Relaxed structures: WMo3SSe7

One point defect at a time was put into WMo3SSe7: Se vacancy (site 7 of 7); Mo vacancy (site 2 of 3); Mo vacancy (site 3 of 3). The perfect cell has 24 atoms. Its lattice was held, and the atoms relaxed.

A neutral Se vacancy (site 7 of 7) in WMo3SSe7 (Pm), 24-atom cell, relaxed in r2SCAN+rVV10:
23
Lattice="-5.6936 -3.2876 0.0011 5.6936 -3.2876 -0.0011 -0.0026 -3.2876 13.0463" pbc="T T T"
Se -4.748 -3.306 1.6
Se 0.946 -3.27 1.599
Se -1.899 -4.931 1.657
W -0.942 -6.64 3.3
Mo -3.826 -4.931 3.292
Mo 1.935 -4.931 3.276
W -0.942 -3.223 3.3
S 0.93 -6.538 4.779
S 0.93 -3.325 4.779
Se -1.859 -4.931 4.939
Se 3.789 -4.931 4.985
Se -0.948 -6.576 8.122
Se -3.804 -4.931 8.12
Se 1.891 -4.931 8.122
Se -0.948 -3.287 8.122
Mo 0.946 -6.576 9.789
Mo -1.902 -4.931 9.78
Mo 3.792 -4.931 9.784
Mo 0.946 -3.287 9.789
Se 1.9 -8.219 11.449
Se -0.955 -6.572 11.448
Se 4.738 -6.578 11.447
Se 1.897 -4.931 11.449

A neutral Se vacancy (site 7 of 7) in WMo3SSe7 (Pm), 24-atom cell, relaxed in rVV10:
23
Lattice="-5.7801 -3.3376 0.0006 5.7801 -3.3376 -0.0006 -0.0015 -3.3376 13.075" pbc="T T T"
Se -1.927 -5.006 1.635
Se -4.819 -3.354 1.574
Se 0.961 -3.321 1.573
W -0.959 -6.748 3.305
Mo -3.887 -5.006 3.297
Mo 1.967 -5.006 3.283
W -0.959 -3.265 3.305
S 0.944 -6.638 4.803
S 0.944 -3.374 4.803
Se -1.889 -5.006 4.972
Se 3.844 -5.006 5.029
Se -0.96 -6.676 8.114
Se -3.86 -5.006 8.111
Se 1.92 -5.006 8.114
Se -0.96 -3.336 8.114
Mo 0.963 -6.676 9.811
Mo -1.929 -5.006 9.802
Mo 3.851 -5.006 9.806
Mo 0.963 -3.337 9.811
Se 1.931 -8.344 11.502
Se -0.969 -6.672 11.501
Se 4.812 -6.679 11.5
Se 1.927 -5.006 11.501

A neutral Mo vacancy (site 2 of 3) in WMo3SSe7 (Pm), 24-atom cell, relaxed in r2SCAN+rVV10:
23
Lattice="-5.6936 -3.2876 0.0011 5.6936 -3.2876 -0.0011 -0.0026 -3.2876 13.0463" pbc="T T T"
Se -4.9 -3.538 1.509
Se 0.793 -3.037 1.507
Se -1.874 -4.931 1.714
Se 3.414 -4.931 1.92
W -0.91 -6.684 3.298
W -0.91 -3.179 3.298
Mo -3.839 -4.931 3.378
S 1.066 -6.525 4.675
S 1.066 -3.338 4.675
Se -1.814 -4.931 4.931
Se 4.116 -4.931 5.16
Se -0.945 -6.566 8.108
Se -3.802 -4.931 8.097
Se 1.896 -4.931 8.097
Se -0.945 -3.297 8.108
Mo 0.95 -6.574 9.768
Mo -1.905 -4.931 9.77
Mo 3.8 -4.931 9.757
Mo 0.95 -3.289 9.768
Se 1.892 -8.219 11.434
Se -0.954 -6.575 11.431
Se 4.74 -6.576 11.43
Se 1.91 -4.931 11.419

A neutral Mo vacancy (site 2 of 3) in WMo3SSe7 (Pm), 24-atom cell, relaxed in rVV10:
23
Lattice="-5.7801 -3.3376 0.0006 5.7801 -3.3376 -0.0006 -0.0015 -3.3376 13.075" pbc="T T T"
Se -4.967 -3.559 1.493
Se 0.813 -3.116 1.492
Se -1.916 -5.006 1.692
Se 3.471 -5.006 1.886
W -0.927 -6.78 3.303
W -0.927 -3.233 3.303
Mo -3.906 -5.006 3.39
S 1.073 -6.623 4.703
S 1.073 -3.389 4.703
Se -1.85 -5.006 4.97
Se 4.158 -5.006 5.191
Se -0.953 -6.665 8.102
Se -3.854 -5.006 8.09
Se 1.929 -5.006 8.088
Se -0.953 -3.348 8.102
Mo 0.97 -6.674 9.791
Mo -1.929 -5.006 9.795
Mo 3.864 -5.006 9.779
Mo 0.97 -3.339 9.791
Se 1.926 -8.344 11.488
Se -0.963 -6.676 11.484
Se 4.817 -6.675 11.484
Se 1.946 -5.006 11.47

A neutral Mo vacancy (site 3 of 3) in WMo3SSe7 (Pm), 24-atom cell, relaxed in r2SCAN+rVV10:
23
Lattice="-5.6936 -3.2876 0.0011 5.6936 -3.2876 -0.0011 -0.0026 -3.2876 13.0463" pbc="T T T"
Se -4.706 -3.29 1.632
Se 0.987 -3.285 1.631
Se -1.86 -4.931 1.67
Se -1.878 -1.644 1.686
W -0.888 -6.576 3.328
Mo -3.782 -4.931 3.321
Mo 1.899 -4.931 3.328
W -0.888 -3.287 3.328
S 0.977 -6.583 4.83
S 0.977 -3.28 4.83
Se -1.858 -4.931 4.999
Se 3.828 -4.931 4.991
Se 1.515 -4.931 7.856
Se -3.931 -4.931 8.083
Se -1.146 -6.708 8.287
Se -1.146 -3.155 8.287
Mo 0.939 -6.475 9.739
Mo -1.987 -4.931 9.693
Mo 0.939 -3.388 9.739
Se 2.298 -4.931 11.082
Se 1.805 -8.219 11.363
Se -0.805 -6.21 11.543
Se -0.805 -3.653 11.543

A neutral Mo vacancy (site 3 of 3) in WMo3SSe7 (Pm), 24-atom cell, relaxed in rVV10:
23
Lattice="-5.7801 -3.3376 0.0006 5.7801 -3.3376 -0.0006 -0.0015 -3.3376 13.075" pbc="T T T"
Se -1.893 -5.006 1.643
Se -4.78 -3.34 1.601
Se 1 -3.335 1.601
Se -1.911 -1.669 1.66
W -0.904 -6.675 3.332
Mo -3.844 -5.006 3.323
Mo 1.923 -5.006 3.331
W -0.904 -3.337 3.332
S 0.989 -6.683 4.851
S 0.989 -3.33 4.851
Se -1.891 -5.006 5.034
Se 3.881 -5.006 5.025
Se 1.523 -5.006 7.864
Se -3.983 -5.006 8.1
Se -1.139 -6.79 8.259
Se -1.139 -3.223 8.259
Mo -2.002 -5.006 9.72
Mo 0.954 -6.577 9.792
Mo 0.954 -3.436 9.792
Se 2.336 -5.006 11.156
Se 1.855 -8.344 11.438
Se -0.832 -6.379 11.573
Se -0.832 -3.634 11.573
